Relaxed structures: PtPdSi

A uniaxial stress strained PtPdSi along [001]. Positive strain is tensile. The atoms and the rest of the lattice relaxed, so that the only stress is the imposed one.

PtPdSi (F-43m), relaxed in rev-vdW-DF2 (CP2K):
{"group": "F-43m", "cell": {"a": 5.721}, "sites": [["Pd", "4d", 0.25, 0.25, 0.75], ["Pt", "4c", 0.25, 0.25, 0.25], ["Si", "4a", 0, 0, 0]]}

PtPdSi (F-43m), -3% uniaxial strain along [001], relaxed in PBE (GPAW):
{"group": "I-4m2", "cell": {"a": 4.111, "c": 5.567}, "sites": [["Pd", "2d", 0, 0.5, 0.75], ["Pt", "2c", 0, 0.5, 0.25], ["Si", "2a", 0, 0, 0]]}

PtPdSi (F-43m), -3% uniaxial strain along [001], relaxed in LDA (Quantum ESPRESSO):
{"group": "I-4m2", "cell": {"a": 4.028, "c": 5.457}, "sites": [["Pd", "2d", 0, 0.5, 0.75], ["Pt", "2c", 0, 0.5, 0.25], ["Si", "2a", 0, 0, 0]]}

PtPdSi (F-43m), -3% uniaxial strain along [001], relaxed in r2SCAN (VASP):
{"group": "I-4m2", "cell": {"a": 4.077, "c": 5.522}, "sites": [["Pd", "2d", 0, 0.5, 0.75], ["Pt", "2c", 0, 0.5, 0.25], ["Si", "2a", 0, 0, 0]]}

PtPdSi (F-43m), -3% uniaxial strain along [001], relaxed in rev-vdW-DF2 (CP2K):
{"group": "I-4m2", "cell": {"a": 4.098, "c": 5.549}, "sites": [["Pd", "2d", 0, 0.5, 0.75], ["Pt", "2c", 0, 0.5, 0.25], ["Si", "2a", 0, 0, 0]]}

PtPdSi (F-43m), -1.5% uniaxial strain along [001], relaxed in PBE (GPAW):
{"group": "I-4m2", "cell": {"a": 4.09, "c": 5.653}, "sites": [["Pd", "2d", 0, 0.5, 0.75], ["Pt", "2c", 0, 0.5, 0.25], ["Si", "2a", 0, 0, 0]]}

PtPdSi (F-43m), -1.5% uniaxial strain along [001], relaxed in LDA (Quantum ESPRESSO):
{"group": "I-4m2", "cell": {"a": 4.007, "c": 5.541}, "sites": [["Pd", "2d", 0, 0.5, 0.75], ["Pt", "2c", 0, 0.5, 0.25], ["Si", "2a", 0, 0, 0]]}

PtPdSi (F-43m), -1.5% uniaxial strain along [001], relaxed in r2SCAN (VASP):
{"group": "I-4m2", "cell": {"a": 4.055, "c": 5.607}, "sites": [["Pd", "2d", 0, 0.5, 0.75], ["Pt", "2c", 0, 0.5, 0.25], ["Si", "2a", 0, 0, 0]]}

PtPdSi (F-43m), -1.5% uniaxial strain along [001], relaxed in rev-vdW-DF2 (CP2K):
{"group": "I-4m2", "cell": {"a": 4.076, "c": 5.635}, "sites": [["Pd", "2d", 0, 0.5, 0.75], ["Pt", "2c", 0, 0.5, 0.25], ["Si", "2a", 0, 0, 0]]}

PtPdSi (F-43m), +1.5% uniaxial strain along [001], relaxed in PBE (GPAW):
{"group": "I-4m2", "cell": {"a": 4.023, "c": 5.825}, "sites": [["Pd", "2c", 0, 0.5, 0.25], ["Pt", "2d", 0, 0.5, 0.75], ["Si", "2a", 0, 0, 0]]}

PtPdSi (F-43m), +1.5% uniaxial strain along [001], relaxed in LDA (Quantum ESPRESSO):
{"group": "I-4m2", "cell": {"a": 3.944, "c": 5.71}, "sites": [["Pd", "2c", 0, 0.5, 0.25], ["Pt", "2d", 0, 0.5, 0.75], ["Si", "2a", 0, 0, 0]]}

PtPdSi (F-43m), +1.5% uniaxial strain along [001], relaxed in r2SCAN (VASP):
{"group": "I-4m2", "cell": {"a": 3.991, "c": 5.778}, "sites": [["Pd", "2c", 0, 0.5, 0.25], ["Pt", "2d", 0, 0.5, 0.75], ["Si", "2a", 0, 0, 0]]}

PtPdSi (F-43m), +1.5% uniaxial strain along [001], relaxed in rev-vdW-DF2 (CP2K):
{"group": "I-4m2", "cell": {"a": 4.011, "c": 5.807}, "sites": [["Pd", "2c", 0, 0.5, 0.25], ["Pt", "2d", 0, 0.5, 0.75], ["Si", "2a", 0, 0, 0]]}

PtPdSi (F-43m), +3% uniaxial strain along [001], relaxed in PBE (GPAW):
{"group": "I-4m2", "cell": {"a": 3.997, "c": 5.911}, "sites": [["Pd", "2c", 0, 0.5, 0.25], ["Pt", "2d", 0, 0.5, 0.75], ["Si", "2a", 0, 0, 0]]}

PtPdSi (F-43m), +3% uniaxial strain along [001], relaxed in LDA (Quantum ESPRESSO):
{"group": "I-4m2", "cell": {"a": 3.919, "c": 5.794}, "sites": [["Pd", "2c", 0, 0.5, 0.25], ["Pt", "2d", 0, 0.5, 0.75], ["Si", "2a", 0, 0, 0]]}

PtPdSi (F-43m), +3% uniaxial strain along [001], relaxed in r2SCAN (VASP):
{"group": "I-4m2", "cell": {"a": 3.966, "c": 5.864}, "sites": [["Pd", "2c", 0, 0.5, 0.25], ["Pt", "2d", 0, 0.5, 0.75], ["Si", "2a", 0, 0, 0]]}

PtPdSi (F-43m), +3% uniaxial strain along [001], relaxed in rev-vdW-DF2 (CP2K):
{"group": "I-4m2", "cell": {"a": 3.985, "c": 5.893}, "sites": [["Pd", "2c", 0, 0.5, 0.25], ["Pt", "2d", 0, 0.5, 0.75], ["Si", "2a", 0, 0, 0]]}

PtPdSi (F-43m), +3% uniaxial strain along [001], other dimensions held, relaxed in PBE (GPAW):
{"group": "I-4m2", "cell": {"a": 4.058, "c": 5.911}, "sites": [["Pd", "2c", 0, 0.5, 0.25], ["Pt", "2d", 0, 0.5, 0.75], ["Si", "2a", 0, 0, 0]]}

PtPdSi (F-43m), +3% uniaxial strain along [001], other dimensions held, relaxed in LDA (Quantum ESPRESSO):
{"group": "I-4m2", "cell": {"a": 3.978, "c": 5.794}, "sites": [["Pd", "2c", 0, 0.5, 0.25], ["Pt", "2d", 0, 0.5, 0.75], ["Si", "2a", 0, 0, 0]]}

PtPdSi (F-43m), +3% uniaxial strain along [001], other dimensions held, relaxed in r2SCAN (VASP):
{"group": "I-4m2", "cell": {"a": 4.025, "c": 5.864}, "sites": [["Pd", "2c", 0, 0.5, 0.25], ["Pt", "2d", 0, 0.5, 0.75], ["Si", "2a", 0, 0, 0]]}

PtPdSi (F-43m), +3% uniaxial strain along [001], other dimensions held, relaxed in rev-vdW-DF2 (CP2K):
{"group": "I-4m2", "cell": {"a": 4.045, "c": 5.893}, "sites": [["Pd", "2c", 0, 0.5, 0.25], ["Pt", "2d", 0, 0.5, 0.75], ["Si", "2a", 0, 0, 0]]}
